Relaxed structures: Au5Sn

In Au5Sn, one Au atom in 20 (next to 10 Au and 2 Sn) was replaced by Er or Lu. All runs used one cell of 24 atoms, in which the atoms and the lattice relaxed.

Lu substituting for Au (next to 10 Au and 2 Sn) in Au5Sn (R32), 1 in 20, relaxed in r2SCAN:
24
Lattice="5.2239 3.0168 -4.8152 0 5.9503 4.7638 5.2239 -3.0168 4.8152" pbc="T T T"
Sn 7.734 1.508 -2.408
Au 5.206 3.005 -2.431
Au 6.013 7.477 -0.12
Au 8.69 0.069 -0.047
Au 0.891 1.447 -0.03
Au 3.563 2.971 -0.015
Au 8.673 3.025 -0.016
Lu 6.1 4.484 -0.026
Au 3.563 5.996 -0.036
Au 6.013 1.49 0.068
Sn 7.815 -1.508 2.408
Au 2.557 1.477 2.358
Au 7.9 1.474 2.35
Au 2.676 4.477 2.413
Au 7.781 4.473 2.406
Au 5.206 5.962 2.379
Au 5.201 -0.045 2.489
Sn 5.224 2.849 2.562
Au 6.335 1.467 4.789
Au 3.449 2.926 4.78
Au 6.114 4.503 4.794
Au 3.466 5.881 4.811
Sn 5.224 0.085 7.017
Au 5.201 2.978 7.09

Lu substituting for Au (next to 10 Au and 2 Sn) in Au5Sn (R32), 1 in 20, relaxed in PBEsol:
24
Lattice="5.1436 2.9654 -4.7877 0 5.9023 4.77 5.1436 -2.9654 4.7877" pbc="T T T"
Sn 7.654 1.483 -2.394
Au 5.126 2.962 -2.392
Au 5.94 7.402 -0.065
Au 8.57 0.041 -0.023
Au 0.867 1.435 -0.013
Au 5.94 1.466 0.047
Au 3.48 2.954 -0.006
Lu 6.022 4.434 -0.009
Au 3.48 5.914 -0.011
Au 2.539 1.461 2.344
Au 7.743 1.475 2.337
Sn 7.699 -1.483 2.394
Au 2.599 4.427 2.433
Au 7.682 4.441 2.426
Au 5.126 5.906 2.375
Au 5.135 -0.027 2.464
Sn 5.127 2.86 2.534
Au 3.421 0.02 4.777
Au 6.176 1.468 4.779
Au 3.421 2.916 4.781
Au 6.011 4.468 4.783
Au 3.426 5.861 4.793
Sn 5.127 0.077 7.024
Au 5.135 2.964 7.094

Lu substituting for Au (next to 10 Au and 2 Sn) in Au5Sn (R32), 1 in 20, relaxed in HSE06:
24
Lattice="5.2003 3.0236 -4.8302 0 5.9566 4.7742 5.2003 -3.0236 4.8302" pbc="T T T"
Sn 7.718 1.512 -2.415
Au 5.186 3.001 -2.439
Au 5.995 7.493 -0.118
Au 8.644 0.064 -0.033
Au 0.877 1.456 -0.015
Au 3.519 2.969 -0.035
Lu 6.07 4.49 -0.028
Au 3.519 6.011 -0.021
Au 5.995 1.488 0.062
Sn 7.78 -1.512 2.415
Au 2.566 1.474 2.362
Au 7.861 1.491 2.369
Au 2.66 4.465 2.405
Au 7.766 4.483 2.412
Au 5.186 5.979 2.383
Au 5.192 -0.048 2.475
Sn 5.197 2.86 2.55
Au 3.458 0.001 4.809
Au 6.25 1.466 4.802
Au 3.458 2.932 4.795
Au 6.077 4.5 4.79
Au 3.444 5.893 4.807
Sn 5.197 0.073 7.054
Au 5.192 2.981 7.13
